Computed properties of Mn3FeCo4 (I4/mmm)

Mn3FeCo4 was derived from Cr3FeCo4 (I4/mmm) by replacing Cr by Mn.

Method
Structure relaxed by PBEsol in our DFT code. Relaxed separately: the machine-learned potential MACE-MPA-0.

Computing times, on virtual CPUs of a shared AMD EPYC server
Method | k-points | One run
PBEsol (our DFT code) | 9×9×2 | 94 s on 1 CPU
MACE-MPA-0 | n/a | under 1 s on 1 CPU
PBEsol+DMFT (w2dynamics) | 10×10×10 | not given
One run is the wall time to compute the 16-atom cell from scratch, at fixed geometry with those k-points, plus any analysis of its bands, orbitals and charges, which differs between methods. DMFT's k-points and times are for primitive cells, which can have fewer atoms, and one run covers its bands and all the iterations of its loop.

The formation energy's elemental references include antiferromagnetic fcc Mn. Bulk Mn3FeCo4 was computed with one antiparallel order, which can lower its symmetry. At its relaxed geometry under PBEsol, the parallel order ends about 170 meV per magnetic atom higher, and no other order was tried.

Properties
Property | Method and value
Formation energy (eV/atom) | MACE-MPA-0 gives 0.005
Volume per atom (Å³) | MACE-MPA-0 gives 11.14
Bulk modulus (GPa) | MACE-MPA-0 gives 98

The force field MEAM disagrees on the bulk modulus, giving 185 GPa. PBEsol in the program GPAW has no result, as it didn't converge within the allowed steps. r2SCAN in our DFT code has no result, as its relaxation didn't settle in 14 steps. Dynamical mean-field theory (PBEsol+DMFT in w2dynamics; U = 7.3 eV and J = 0.88 eV on Co d; U = 6.6 eV and J = 0.82 eV on Fe d; U = 6 eV and J = 0.76 eV on Mn d) describes the paramagnet at 600 K. Such results depend on U and J. The paramagnet is a metal whose quasiparticles are damped, so its mass enhancement is rough. It has a mass enhancement of 2.6 and unscreened d moments of up to 1.5 μB.

Stability
At 0 K, PBEsol finds no imaginary vibration at the zone centre.

Structure
The crystal is tetragonal (I4/mmm). Its 16-atom cell in extended XYZ format, in Å:
16
Lattice="0 -3.4818 0 -3.4818 0 0 0 0 -13.7623" pbc="T T T"
Mn 0 0 0
Mn -1.741 -1.741 -3.43
Mn 0 0 -3.451
Mn -1.741 -1.741 -6.881
Mn 0 0 -10.311
Mn -1.741 -1.741 -10.333
Fe -1.741 -1.741 0
Fe 0 0 -6.881
Co -1.741 0 -5.175
Co 0 -1.741 -1.707
Co 0 -1.741 -5.175
Co -1.741 0 -1.707
Co 0 -1.741 -12.056
Co -1.741 0 -8.588
Co -1.741 0 -12.056
Co 0 -1.741 -8.588